Tetragonal Rh4Ag5 from first principles

Rh4Ag5 was derived from Rh4Cu5 (I4/mmm) by replacing Cu by Ag.

Method
We optimised the atoms and lattice with plane-wave r2SCAN in VASP, keeping the symmetry. We then ran SOGGA (VASP) on the result. For comparison we relaxed it with PBEsol (VASP) and the machine-learned potential PET-OMAD-S.

Computing times, on virtual CPUs of a shared Intel Xeon server
Method | k-points | One run
r2SCAN (VASP) | 9×9×9 | not given
PBEsol (VASP) | 9×9×9 | not given
SOGGA (VASP) | 9×9×9 | not given
r2SCAN+rVV10 (VASP) | 9×9×9 | not given
PET-OMAD-S | n/a | under 1 s on 1 CPU
PBEsol+DMFT (w2dynamics) | 10×10×10 | 8 min on 8 CPUs
One run is the wall time to compute the 9-atom cell from scratch, at fixed geometry with those k-points, plus any analysis of its bands, orbitals and charges, which differs between methods. DMFT's k-points and times are for primitive cells, which can have fewer atoms, and one run covers its bands and all the iterations of its loop.

Optical values are for the mean permittivity over polarisations, from direct transitions, broadened by 0.1 eV or more, and lack excitons, local fields and phonons. They have a k-mesh of their own (12×12×12), which can leave them a few per cent off. Free electrons have Gaussian fillings of 0.2 eV here, and an assumed damping of 0.1 eV. In tests on known metals, the reflectance of orange or red light was typically 5 points off, but up to 30 in coloured ones such as copper and gold. In tests on known crystals, the index and extinction at 193 nm were typically 0.1 off, and at times 0.6. SOGGA is a GGA for solids, which keeps the gradient expansion to second order. The density of states is a broadened average over interpolated bands, and can be 20% or more from the value at the Fermi level itself.

Properties
Formation energy (eV/atom): r2SCAN gives 0.276, PBEsol gives 0.287, PET-OMAD-S gives 0.303
Volume per atom (Å³): r2SCAN gives 15.60, PBEsol gives 15.13, PET-OMAD-S gives 15.15
Reflectance at 589 nm (%): r2SCAN gives 67.8, PBEsol gives 68.8, SOGGA gives 68.6
Refractive index at 589 nm: r2SCAN gives 2.84, PBEsol gives 2.63, SOGGA gives 2.53
Extinction coefficient at 193 nm: r2SCAN gives 1.55, PBEsol gives 1.53, SOGGA gives 1.45
Bulk modulus (GPa): PET-OMAD-S gives 158
Density of states within 0.4 eV of E_F (states/eV per atom): r2SCAN gives 1.17, PBEsol gives 1.22, SOGGA gives 1.27

It has no band gap in r2SCAN, and the states at the Fermi level are mainly Rh d. Dynamical mean-field theory (PBEsol+DMFT in w2dynamics; U = 4.5 eV and J = 0.67 eV on Rh d) describes the paramagnet at 600 K. Such results depend on U and J. The paramagnet is a Fermi liquid. It has a mass enhancement of 1.4 and no large unscreened d moment.

Stability
At 0 K, PET-OMAD-S finds no imaginary vibration in a supercell of 72 atoms. In r2SCAN it is unstable against its elements.

Structure
The crystal is tetragonal (I4/mmm). Its primitive cell in extended XYZ format, in Å:
9
Lattice="-4.1722 4.1722 2.0166 4.1722 -4.1722 2.0166 4.1722 4.1722 -2.0166" pbc="T T T"
Ag 0 0 0
Ag 2.758 0 0
Ag 5.586 0 0
Ag 0 2.758 0
Ag 0 5.586 0
Rh 2.794 2.794 0
Rh 1.378 1.378 2.017
Rh 1.378 -1.378 2.017
Rh -1.378 1.378 2.017